Relaxed structures: GeSi5C5Sn

Hydrostatic pressure was applied to GeSi5C5Sn. The atoms and the lattice relaxed at each pressure.

GeSi5C5Sn (P3m1), relaxed in r2SCAN (our DFT code):
{"group": "P3m1", "cell": {"a": 3.243, "c": 16.606}, "sites": [["C", "1a", 0, 0, 0.9857], ["C", "1b", "1/3", "2/3", 0.1724], ["C", "1b", "1/3", "2/3", 0.6868], ["C", "1c", "2/3", "1/3", 0.3189], ["C", "1c", "2/3", "1/3", 0.8371], ["Ge", "1a", 0, 0, 0.5096], ["Si", "1a", 0, 0, 0.6535], ["Si", "1b", "1/3", "2/3", 0.2828], ["Si", "1b", "1/3", "2/3", 0.8019], ["Si", "1c", "2/3", "1/3", 0.432], ["Si", "1c", "2/3", "1/3", 0.9511], ["Sn", "1a", 0, 0, 0.1182]]}

GeSi5C5Sn (P3m1), relaxed in PBEsol (our DFT code):
{"group": "P3m1", "cell": {"a": 3.226, "c": 16.666}, "sites": [["C", "1a", 0, 0, 0.9857], ["C", "1b", "1/3", "2/3", 0.1717], ["C", "1b", "1/3", "2/3", 0.6879], ["C", "1c", "2/3", "1/3", 0.3175], ["C", "1c", "2/3", "1/3", 0.8376], ["Ge", "1a", 0, 0, 0.5112], ["Si", "1a", 0, 0, 0.6553], ["Si", "1b", "1/3", "2/3", 0.2818], ["Si", "1b", "1/3", "2/3", 0.8028], ["Si", "1c", "2/3", "1/3", 0.4301], ["Si", "1c", "2/3", "1/3", 0.9513], ["Sn", "1a", 0, 0, 0.1171]]}

GeSi5C5Sn (P3m1), relaxed in BLYP (VASP):
{"group": "P3m1", "cell": {"a": 3.307, "c": 16.917}, "sites": [["C", "1a", 0, 0, 0.9848], ["C", "1b", "1/3", "2/3", 0.1731], ["C", "1b", "1/3", "2/3", 0.6875], ["C", "1c", "2/3", "1/3", 0.3191], ["C", "1c", "2/3", "1/3", 0.8372], ["Ge", "1a", 0, 0, 0.5089], ["Si", "1a", 0, 0, 0.6539], ["Si", "1b", "1/3", "2/3", 0.2827], ["Si", "1b", "1/3", "2/3", 0.8019], ["Si", "1c", "2/3", "1/3", 0.4317], ["Si", "1c", "2/3", "1/3", 0.9506], ["Sn", "1a", 0, 0, 0.1187]]}

GeSi5C5Sn (P3m1), relaxed in rMS-RPBEl (VASP):
{"group": "P3m1", "cell": {"a": 3.253, "c": 16.702}, "sites": [["C", "1a", 0, 0, 0.9852], ["C", "1b", "1/3", "2/3", 0.1728], ["C", "1b", "1/3", "2/3", 0.6869], ["C", "1c", "2/3", "1/3", 0.3188], ["C", "1c", "2/3", "1/3", 0.8371], ["Ge", "1a", 0, 0, 0.5099], ["Si", "1a", 0, 0, 0.6535], ["Si", "1b", "1/3", "2/3", 0.2831], ["Si", "1b", "1/3", "2/3", 0.802], ["Si", "1c", "2/3", "1/3", 0.4318], ["Si", "1c", "2/3", "1/3", 0.9511], ["Sn", "1a", 0, 0, 0.1179]]}

GeSi5C5Sn (P3m1), relaxed in HSE06 (our DFT code):
{"group": "P3m1", "cell": {"a": 3.228, "c": 16.62}, "sites": [["C", "1a", 0, 0, 0.9861], ["C", "1b", "1/3", "2/3", 0.1716], ["C", "1b", "1/3", "2/3", 0.6877], ["C", "1c", "2/3", "1/3", 0.3179], ["C", "1c", "2/3", "1/3", 0.8376], ["Ge", "1a", 0, 0, 0.5104], ["Si", "1a", 0, 0, 0.6545], ["Si", "1b", "1/3", "2/3", 0.2819], ["Si", "1b", "1/3", "2/3", 0.8027], ["Si", "1c", "2/3", "1/3", 0.4305], ["Si", "1c", "2/3", "1/3", 0.9514], ["Sn", "1a", 0, 0, 0.1177]]}

GeSi5C5Sn (P3m1), at 5 GPa, relaxed in r2SCAN (our DFT code):
{"group": "P3m1", "cell": {"a": 3.211, "c": 16.472}, "sites": [["C", "1a", 0, 0, 0.9856], ["C", "1b", "1/3", "2/3", 0.1725], ["C", "1b", "1/3", "2/3", 0.6867], ["C", "1c", "2/3", "1/3", 0.3189], ["C", "1c", "2/3", "1/3", 0.8369], ["Ge", "1a", 0, 0, 0.5103], ["Si", "1a", 0, 0, 0.6535], ["Si", "1b", "1/3", "2/3", 0.283], ["Si", "1b", "1/3", "2/3", 0.8019], ["Si", "1c", "2/3", "1/3", 0.432], ["Si", "1c", "2/3", "1/3", 0.951], ["Sn", "1a", 0, 0, 0.1177]]}

GeSi5C5Sn (P3m1), at 5 GPa, relaxed in PBEsol (our DFT code):
{"group": "P3m1", "cell": {"a": 3.194, "c": 16.528}, "sites": [["C", "1a", 0, 0, 0.9855], ["C", "1b", "1/3", "2/3", 0.1719], ["C", "1b", "1/3", "2/3", 0.6877], ["C", "1c", "2/3", "1/3", 0.3176], ["C", "1c", "2/3", "1/3", 0.8373], ["Ge", "1a", 0, 0, 0.5119], ["Si", "1a", 0, 0, 0.6552], ["Si", "1b", "1/3", "2/3", 0.2821], ["Si", "1b", "1/3", "2/3", 0.8027], ["Si", "1c", "2/3", "1/3", 0.4302], ["Si", "1c", "2/3", "1/3", 0.9511], ["Sn", "1a", 0, 0, 0.1167]]}

GeSi5C5Sn (P3m1), at 5 GPa, relaxed in BLYP (VASP):
{"group": "P3m1", "cell": {"a": 3.268, "c": 16.75}, "sites": [["C", "1a", 0, 0, 0.9846], ["C", "1b", "1/3", "2/3", 0.1733], ["C", "1b", "1/3", "2/3", 0.6872], ["C", "1c", "2/3", "1/3", 0.3192], ["C", "1c", "2/3", "1/3", 0.8369], ["Ge", "1a", 0, 0, 0.5098], ["Si", "1a", 0, 0, 0.6538], ["Si", "1b", "1/3", "2/3", 0.283], ["Si", "1b", "1/3", "2/3", 0.8018], ["Si", "1c", "2/3", "1/3", 0.4319], ["Si", "1c", "2/3", "1/3", 0.9505], ["Sn", "1a", 0, 0, 0.1182]]}

GeSi5C5Sn (P3m1), at 5 GPa, relaxed in rMS-RPBEl (VASP):
{"group": "P3m1", "cell": {"a": 3.213, "c": 16.597}, "sites": [["C", "1a", 0, 0, 0.9851], ["C", "1b", "1/3", "2/3", 0.1727], ["C", "1b", "1/3", "2/3", 0.6873], ["C", "1c", "2/3", "1/3", 0.3183], ["C", "1c", "2/3", "1/3", 0.8372], ["Ge", "1a", 0, 0, 0.5112], ["Si", "1a", 0, 0, 0.6542], ["Si", "1b", "1/3", "2/3", 0.2828], ["Si", "1b", "1/3", "2/3", 0.8023], ["Si", "1c", "2/3", "1/3", 0.4309], ["Si", "1c", "2/3", "1/3", 0.951], ["Sn", "1a", 0, 0, 0.1171]]}

GeSi5C5Sn (P3m1), at 5 GPa, relaxed in HSE06 (our DFT code):
{"group": "P3m1", "cell": {"a": 3.195, "c": 16.511}, "sites": [["C", "1a", 0, 0, 0.9859], ["C", "1b", "1/3", "2/3", 0.1717], ["C", "1b", "1/3", "2/3", 0.6878], ["C", "1c", "2/3", "1/3", 0.3177], ["C", "1c", "2/3", "1/3", 0.8376], ["Ge", "1a", 0, 0, 0.5113], ["Si", "1a", 0, 0, 0.6548], ["Si", "1b", "1/3", "2/3", 0.2819], ["Si", "1b", "1/3", "2/3", 0.8027], ["Si", "1c", "2/3", "1/3", 0.4302], ["Si", "1c", "2/3", "1/3", 0.9513], ["Sn", "1a", 0, 0, 0.1172]]}

GeSi5C5Sn (P3m1), at 10 GPa, relaxed in r2SCAN (our DFT code):
{"group": "P3m1", "cell": {"a": 3.181, "c": 16.364}, "sites": [["C", "1a", 0, 0, 0.9854], ["C", "1b", "1/3", "2/3", 0.1726], ["C", "1b", "1/3", "2/3", 0.6867], ["C", "1c", "2/3", "1/3", 0.3188], ["C", "1c", "2/3", "1/3", 0.8368], ["Ge", "1a", 0, 0, 0.5111], ["Si", "1a", 0, 0, 0.6537], ["Si", "1b", "1/3", "2/3", 0.2831], ["Si", "1b", "1/3", "2/3", 0.8019], ["Si", "1c", "2/3", "1/3", 0.4318], ["Si", "1c", "2/3", "1/3", 0.9509], ["Sn", "1a", 0, 0, 0.1173]]}

GeSi5C5Sn (P3m1), at 10 GPa, relaxed in PBEsol (our DFT code):
{"group": "P3m1", "cell": {"a": 3.166, "c": 16.406}, "sites": [["C", "1a", 0, 0, 0.9853], ["C", "1b", "1/3", "2/3", 0.1721], ["C", "1b", "1/3", "2/3", 0.6875], ["C", "1c", "2/3", "1/3", 0.3177], ["C", "1c", "2/3", "1/3", 0.8371], ["Ge", "1a", 0, 0, 0.5125], ["Si", "1a", 0, 0, 0.6552], ["Si", "1b", "1/3", "2/3", 0.2823], ["Si", "1b", "1/3", "2/3", 0.8026], ["Si", "1c", "2/3", "1/3", 0.4303], ["Si", "1c", "2/3", "1/3", 0.951], ["Sn", "1a", 0, 0, 0.1164]]}

GeSi5C5Sn (P3m1), at 10 GPa, relaxed in BLYP (VASP):
{"group": "P3m1", "cell": {"a": 3.235, "c": 16.609}, "sites": [["C", "1a", 0, 0, 0.9844], ["C", "1b", "1/3", "2/3", 0.1734], ["C", "1b", "1/3", "2/3", 0.687], ["C", "1c", "2/3", "1/3", 0.3192], ["C", "1c", "2/3", "1/3", 0.8367], ["Ge", "1a", 0, 0, 0.5105], ["Si", "1a", 0, 0, 0.6538], ["Si", "1b", "1/3", "2/3", 0.2832], ["Si", "1b", "1/3", "2/3", 0.8017], ["Si", "1c", "2/3", "1/3", 0.4319], ["Si", "1c", "2/3", "1/3", 0.9504], ["Sn", "1a", 0, 0, 0.1177]]}

GeSi5C5Sn (P3m1), at 10 GPa, relaxed in rMS-RPBEl (VASP):
{"group": "P3m1", "cell": {"a": 3.182, "c": 16.484}, "sites": [["C", "1a", 0, 0, 0.9848], ["C", "1b", "1/3", "2/3", 0.1728], ["C", "1b", "1/3", "2/3", 0.6872], ["C", "1c", "2/3", "1/3", 0.3183], ["C", "1c", "2/3", "1/3", 0.837], ["Ge", "1a", 0, 0, 0.5123], ["Si", "1a", 0, 0, 0.6544], ["Si", "1b", "1/3", "2/3", 0.2829], ["Si", "1b", "1/3", "2/3", 0.8021], ["Si", "1c", "2/3", "1/3", 0.4309], ["Si", "1c", "2/3", "1/3", 0.9508], ["Sn", "1a", 0, 0, 0.1165]]}

GeSi5C5Sn (P3m1), at 10 GPa, relaxed in HSE06 (our DFT code):
{"group": "P3m1", "cell": {"a": 3.167, "c": 16.4}, "sites": [["C", "1a", 0, 0, 0.9857], ["C", "1b", "1/3", "2/3", 0.1718], ["C", "1b", "1/3", "2/3", 0.6877], ["C", "1c", "2/3", "1/3", 0.3177], ["C", "1c", "2/3", "1/3", 0.8374], ["Ge", "1a", 0, 0, 0.5119], ["Si", "1a", 0, 0, 0.6548], ["Si", "1b", "1/3", "2/3", 0.282], ["Si", "1b", "1/3", "2/3", 0.8026], ["Si", "1c", "2/3", "1/3", 0.4302], ["Si", "1c", "2/3", "1/3", 0.9512], ["Sn", "1a", 0, 0, 0.1168]]}

GeSi5C5Sn (P3m1), at 20 GPa, relaxed in r2SCAN (our DFT code):
{"group": "P3m1", "cell": {"a": 3.126, "c": 16.201}, "sites": [["C", "1a", 0, 0, 0.9851], ["C", "1b", "1/3", "2/3", 0.1727], ["C", "1b", "1/3", "2/3", 0.6871], ["C", "1c", "2/3", "1/3", 0.3184], ["C", "1c", "2/3", "1/3", 0.8368], ["Ge", "1a", 0, 0, 0.5127], ["Si", "1a", 0, 0, 0.6544], ["Si", "1b", "1/3", "2/3", 0.2829], ["Si", "1b", "1/3", "2/3", 0.802], ["Si", "1c", "2/3", "1/3", 0.4309], ["Si", "1c", "2/3", "1/3", 0.9507], ["Sn", "1a", 0, 0, 0.1163]]}

GeSi5C5Sn (P3m1), at 20 GPa, relaxed in PBEsol (our DFT code):
{"group": "P3m1", "cell": {"a": 3.111, "c": 16.242}, "sites": [["C", "1a", 0, 0, 0.9851], ["C", "1b", "1/3", "2/3", 0.1723], ["C", "1b", "1/3", "2/3", 0.6879], ["C", "1c", "2/3", "1/3", 0.3174], ["C", "1c", "2/3", "1/3", 0.8371], ["Ge", "1a", 0, 0, 0.5141], ["Si", "1a", 0, 0, 0.6556], ["Si", "1b", "1/3", "2/3", 0.2822], ["Si", "1b", "1/3", "2/3", 0.8026], ["Si", "1c", "2/3", "1/3", 0.4296], ["Si", "1c", "2/3", "1/3", 0.9507], ["Sn", "1a", 0, 0, 0.1154]]}

GeSi5C5Sn (P3m1), at 20 GPa, relaxed in BLYP (VASP):
{"group": "P3m1", "cell": {"a": 3.17, "c": 16.423}, "sites": [["C", "1a", 0, 0, 0.9841], ["C", "1b", "1/3", "2/3", 0.1735], ["C", "1b", "1/3", "2/3", 0.6874], ["C", "1c", "2/3", "1/3", 0.3187], ["C", "1c", "2/3", "1/3", 0.8367], ["Ge", "1a", 0, 0, 0.5125], ["Si", "1a", 0, 0, 0.6547], ["Si", "1b", "1/3", "2/3", 0.283], ["Si", "1b", "1/3", "2/3", 0.8019], ["Si", "1c", "2/3", "1/3", 0.4309], ["Si", "1c", "2/3", "1/3", 0.9501], ["Sn", "1a", 0, 0, 0.1166]]}

GeSi5C5Sn (P3m1), at 20 GPa, relaxed in rMS-RPBEl (VASP):
{"group": "P3m1", "cell": {"a": 3.131, "c": 16.277}, "sites": [["C", "1a", 0, 0, 0.9847], ["C", "1b", "1/3", "2/3", 0.1731], ["C", "1b", "1/3", "2/3", 0.6871], ["C", "1c", "2/3", "1/3", 0.3184], ["C", "1c", "2/3", "1/3", 0.8368], ["Ge", "1a", 0, 0, 0.513], ["Si", "1a", 0, 0, 0.6543], ["Si", "1b", "1/3", "2/3", 0.2832], ["Si", "1b", "1/3", "2/3", 0.802], ["Si", "1c", "2/3", "1/3", 0.4308], ["Si", "1c", "2/3", "1/3", 0.9507], ["Sn", "1a", 0, 0, 0.116]]}

GeSi5C5Sn (P3m1), at 20 GPa, relaxed in HSE06 (our DFT code):
{"group": "P3m1", "cell": {"a": 3.119, "c": 16.198}, "sites": [["C", "1a", 0, 0, 0.9854], ["C", "1b", "1/3", "2/3", 0.1721], ["C", "1b", "1/3", "2/3", 0.6876], ["C", "1c", "2/3", "1/3", 0.3179], ["C", "1c", "2/3", "1/3", 0.8371], ["Ge", "1a", 0, 0, 0.5128], ["Si", "1a", 0, 0, 0.6548], ["Si", "1b", "1/3", "2/3", 0.2824], ["Si", "1b", "1/3", "2/3", 0.8025], ["Si", "1c", "2/3", "1/3", 0.4303], ["Si", "1c", "2/3", "1/3", 0.9509], ["Sn", "1a", 0, 0, 0.1162]]}
